Trigonal Ti2NbCP2 from first principles

Ti2NbCP2 was built from Ti2NbCN2 (P3m1; itself made from TiN by substitution) by replacing N by P.

We optimised the atoms and lattice with plane-wave PBEsol in VASP, keeping the symmetry. For comparison we relaxed it with the machine-learned potential SevenNet-l3i5.

Computing times, on virtual CPUs of a shared server
Method | k-points | One run
PBEsol (VASP) | 13×13×5 | 1.7 min on 1 CPU
revTPSS (VASP) | 13×13×5 | 3.8 min on 1 CPU
SevenNet-l3i5 | n/a | under 1 s on 1 CPU
One run is the wall time to compute the 6-atom cell from scratch, at fixed geometry with those k-points, plus any analysis of its bands, orbitals and charges, which differs between methods.

The density of states is a broadened average over interpolated bands, and can be 20% or more from the value at the Fermi level itself. The formation energy's elemental references include diamond-cubic C and orthorhombic P.

{"space_group": "P3m1 (No. 156)", "abc_angstrom": [3.288, 3.288, 8.679], "angles": [90, 90, 120], "sites": [["C", "1a", 0, 0, 0.4942], ["P", "1b", 0.3333, 0.6667, 0.8248], ["P", "1c", 0.6667, 0.3333, 0.1799], ["Ti", "1a", 0, 0, 0.0036], ["Ti", "1b", 0.3333, 0.6667, 0.3686], ["Nb", "1c", 0.6667, 0.3333, 0.629]]}

Method | Formation energy (eV/atom) | Volume per atom (Å³) | Bulk modulus (GPa) | Density of states at E_F (states/eV per atom)
PBEsol | −0.928 | 13.55 | n/a | 0.59
SevenNet-l3i5 | −0.990 | 13.78 | 163 | n/a

It has no band gap in PBEsol, and the states at the Fermi level are mainly Ti d and Nb d.

At 0 K, SevenNet-l3i5 finds no imaginary vibration in a supercell of 24 atoms.